Tetragonal Sc6PdAuIn4 from first principles

This crystal was derived from Sc3AuIn2 (P4/mmm) by replacing 50% of the Au by Cu in an ordered pattern, then replacing Cu by Pd.

Method
The DFT code relaxed the cell in r2SCAN, with the DFT code's soft PAW datasets, plane waves to 500 eV, Gaussian smearing of 0.1 eV. A copy was also relaxed with the hybrid HSE06, PBEsol and the machine-learned potential PET-MAD-S 1.6.

Computing times, on virtual CPUs of a shared Intel Xeon server
Method | k-points | One run
r2SCAN | 7×7×7 | 2 min on 2 CPUs
PBEsol | 7×7×7 | 2 min on 1 CPU
HSE06 | 7×7×7 | 2.2 min on 16 CPUs
PET-MAD-S 1.6 | n/a | under 1 s on 1 CPU
One run is the wall time to compute the 12-atom cell from scratch, at fixed geometry with those k-points, plus any analysis of its bands, orbitals and charges, which differs between methods.

HSE06 tends to make a metal's bands too wide and its moments too large, so a GGA is often nearer to measurement. The density of states is a broadened average over interpolated bands, and can be 20% or more from the value at the Fermi level itself.

Structure
The crystal is tetragonal, I4/mmm (No. 139), with a = 4.734 Å, c = 22.710 Å. Its sites are Sc 4d (0, 1/2, 1/4), 8g (0, 1/2, 0.0721); In 4e (0, 0, 0.3388), 4e (0, 0, 0.1617); Pd 2b (0, 0, 1/2); Au 2a (0, 0, 0).

Stability
At 0 K, PET-MAD-S 1.6 finds a vibration that is very soft or unstable.

Properties
Property | r2SCAN | HSE06 | PBEsol | PET-MAD-S 1.6
Formation energy (eV/atom) | −0.665 | −0.662 | −0.618 | −0.648
Volume per atom (Å³) | 21.21 | 21.33 | 20.56 | 21.16
Bulk modulus (GPa) | n/a | n/a | 84 | 68
Density of states within 0.4 eV of E_F (states/eV per atom) | 0.71 | 0.48 | 0.80 | n/a
Shear modulus (GPa) | n/a | n/a | 31 | 33
Debye temperature from elasticity (K) | n/a | n/a | 257 | 265

It has no band gap in r2SCAN, and the states at the Fermi level are mainly Sc d. It has none in HSE06 either.